Tetragonal VFeCoGe from first principles

VFeCoGe was modelled from VRuCoGa (P4mm) by replacing Ga by Ge, then replacing Ru by Fe.

r2SCAN: meta-GGA DFT (our DFT code), gave the structure
PBEsol: plane-wave DFT (our DFT code), relaxed for itself
BLYP+SOC: plane-wave DFT (VASP), at the r2SCAN geometry
MACE-MPA-0: machine-learned potential, relaxed for itself

Computing times, on virtual CPUs of a shared AMD EPYC server
Method | k-points | One run
r2SCAN (our DFT code) | 13×13×7 | 1.7 min on 1 CPU
PBEsol (our DFT code) | 13×13×7 | 58 s on 1 CPU
BLYP+SOC (VASP) | 13×13×7 | not given
r2SCAN (our DFT code, second run) | 13×13×7 | 49 s on 1 CPU
TM (VASP) | 13×13×7 | not given
RPA@PBEsol (VASP) | n/a | not given
MACE-MPA-0 | n/a | under 1 s on 1 CPU
One run is the wall time to compute the 4-atom cell from scratch, at fixed geometry with those k-points, plus any analysis of its bands, orbitals and charges, which differs between methods. The RPA's time for a cell covers about twenty starts of its program, on the primitive cell and several k-meshes, which count as one run.

r2SCAN tends to overstate a metal's moments. The density of states is a broadened average over interpolated bands, and can be 20% or more from the value at the Fermi level itself. Bulk VFeCoGe was computed with parallel spins. At its relaxed geometry under PBEsol, the lower of two antiparallel starts ends within 15 meV per magnetic atom, so the true order is left open. That test may not hold for r2SCAN, which finds much larger moments.

The crystal is tetragonal (P4mm). Its primitive cell in fractional coordinates:
a, b, c = 2.961, 2.961, 5.487 Å; α, β, γ = 90°, 90°, 90°
V 0 0 0.9846
Co 0.5 0.5 0.2414
Ge 0 0 0.4915
Fe 0.5 0.5 0.7556

At 0 K, PBEsol finds no imaginary vibration at the zone centre. The RPA's numerical error is about 5 meV per atom in a crystal with a clear gap and 15 in one without (40 in a magnetic metal), or at times three times that, so it doesn't resolve smaller differences. Its formation energies count from magnetic elements whose own energies can be 0.1 to 0.2 eV per atom off. In RPA@PBEsol (VASP), at the r2SCAN geometry and so with some strain energy, this crystal's formation energy from the elements is −0.109 eV/atom.

Property | Method and value
Formation energy (eV/atom) | r2SCAN gives −0.039, PBEsol gives −0.200, MACE-MPA-0 gives −0.155
Spin moment per atom (μB) | r2SCAN gives 0.52, PBEsol gives 0.23, BLYP+SOC gives 0.50
Volume per atom (Å³) | r2SCAN gives 12.02, PBEsol gives 11.57, MACE-MPA-0 gives 11.86
Bulk modulus (GPa) | r2SCAN gives 153, PBEsol gives 222, MACE-MPA-0 gives 150
Density of states at E_F (states/eV per atom) | r2SCAN gives 0.39, PBEsol gives 1.07, BLYP+SOC gives 0.86
Shear modulus (GPa) | r2SCAN gives 77, PBEsol gives 54, MACE-MPA-0 gives 41
Debye temperature from elasticity (K) | r2SCAN gives 444, PBEsol gives 375, MACE-MPA-0 gives 327

It has no band gap in r2SCAN.